Relaxed structures: NbC

The amount of S in strained NbC was varied, by putting it in place of one C atom in cells of 32, 16 and 8 atoms. In each cell the atoms and the lattice normal to the strained plane relaxed.

NbC (I4/mmm), under +1.6% of biaxial strain in the (001) plane, relaxed in rSCAN (GPAW):
{"group": "I4/mmm", "cell": {"a": 3.196, "c": 4.446}, "sites": [["C", "2b", 0, 0, 0.5], ["Nb", "2a", 0, 0, 0]]}

S substituting for C in NbC (I4/mmm), under +1.6% of biaxial strain in the (001) plane, 6.25% S, relaxed in PBEsol (VASP):
{"group": "I4/mmm", "cell": {"a": 9.039, "c": 8.963}, "sites": [["C", "2b", 0, 0, 0.5], ["C", "4c", 0, 0.5, 0], ["C", "8h", 0.2493, 0.2493, 0], ["C", "16n", 0, 0.2493, 0.2493], ["Nb", "4d", 0, 0.5, 0.25], ["Nb", "4e", 0, 0, 0.2725], ["Nb", "8f", 0.25, 0.25, 0.25], ["Nb", "8i", 0, 0.2732, 0], ["Nb", "8j", 0, 0.2502, 0.5], ["S", "2a", 0, 0, 0]]}

S substituting for C in NbC (I4/mmm), under +1.6% of biaxial strain in the (001) plane, 6.25% S, relaxed in PBE (CP2K):
{"group": "I4/mmm", "cell": {"a": 9.039, "c": 9.053}, "sites": [["C", "2b", 0, 0, 0.5], ["C", "4c", 0, 0.5, 0], ["C", "8h", 0.2493, 0.2493, 0], ["C", "16n", 0, 0.2493, 0.2493], ["Nb", "4d", 0, 0.5, 0.25], ["Nb", "4e", 0, 0, 0.2736], ["Nb", "8f", 0.25, 0.25, 0.25], ["Nb", "8i", 0, 0.2735, 0], ["Nb", "8j", 0, 0.25, 0.5], ["S", "2a", 0, 0, 0]]}

S substituting for C in NbC (I4/mmm), under +1.6% of biaxial strain in the (001) plane, 12.5% S, relaxed in PBEsol (VASP):
{"group": "I4/mmm", "cell": {"a": 6.391, "c": 9.066}, "sites": [["C", "2b", 0, 0, 0.5], ["C", "4c", 0, 0.5, 0], ["C", "8f", 0.25, 0.25, 0.25], ["Nb", "4d", 0, 0.5, 0.25], ["Nb", "4e", 0, 0, 0.2693], ["Nb", "8h", 0.2308, 0.2308, 0.5], ["S", "2a", 0, 0, 0]]}

S substituting for C in NbC (I4/mmm), under +1.6% of biaxial strain in the (001) plane, 25% S, relaxed in PBEsol (VASP):
8
Lattice="3.1956 3.1956 0 -3.1956 3.1956 0 0 -3.1956 4.8839" pbc="T T T"
Nb 0.023 3.181 0.299
Nb -1.575 1.584 2.201
Nb 1.621 1.584 2.201
C 0.023 3.181 2.482
S 0.023 -0.014 2.831
Nb 0.023 3.181 4.607
C -1.575 1.584 4.841
C 1.621 1.584 4.841

S substituting for C in NbC (I4/mmm), under +1.6% of biaxial strain in the (001) plane, 25% S, relaxed in PBE (ABINIT):
8
Lattice="3.1956 3.1956 0 -3.1956 3.1956 0 0 -3.1956 5.0391" pbc="T T T"
Nb 0.023 3.181 0.32
Nb -1.575 1.584 2.24
Nb 1.621 1.584 2.24
C 0.023 3.181 2.551
S 0.023 -0.014 2.97
Nb 0.023 3.181 4.701
C -1.575 -1.612 5.027
C -1.575 1.584 5.027

S substituting for C in NbC (I4/mmm), under +1.6% of biaxial strain in the (001) plane, 25% S, relaxed in rSCAN (GPAW):
8
Lattice="3.1956 3.1956 0 -3.1956 3.1956 0 0 -3.1956 4.9941" pbc="T T T"
Nb 0.023 3.181 0.318
Nb -1.575 1.584 2.223
Nb 1.621 1.584 2.223
C 0.023 3.181 2.535
S 0.023 -0.014 2.925
Nb 0.023 3.181 4.655
C -1.575 -1.612 4.987
C -1.575 1.584 4.987
